Relaxed structures: KBiZr2O6

In KBiZr2O6, every Zr atom was replaced by Ti, Sn or Hf. Each began in the structure of KBiZr2O6, and the atoms and the lattice relaxed within its symmetry.

KBiTi2O6 (Pmm2), held on the lattice of KBiZr2O6, relaxed in PBE (VASP):
{"group": "Pmm2", "cell": {"a": 4.144, "b": 8.415, "c": 4.252}, "sites": [["Bi", "1d", 0.5, 0.5, 0.2486], ["K", "1c", 0.5, 0, 0.4055], ["O", "1a", 0, 0, 0.9372], ["O", "1b", 0, 0.5, 0.0027], ["O", "2g", 0, 0.2462, 0.4857], ["O", "2h", 0.5, 0.272, 0.9673], ["Ti", "2g", 0, 0.2324, 0.89]]}
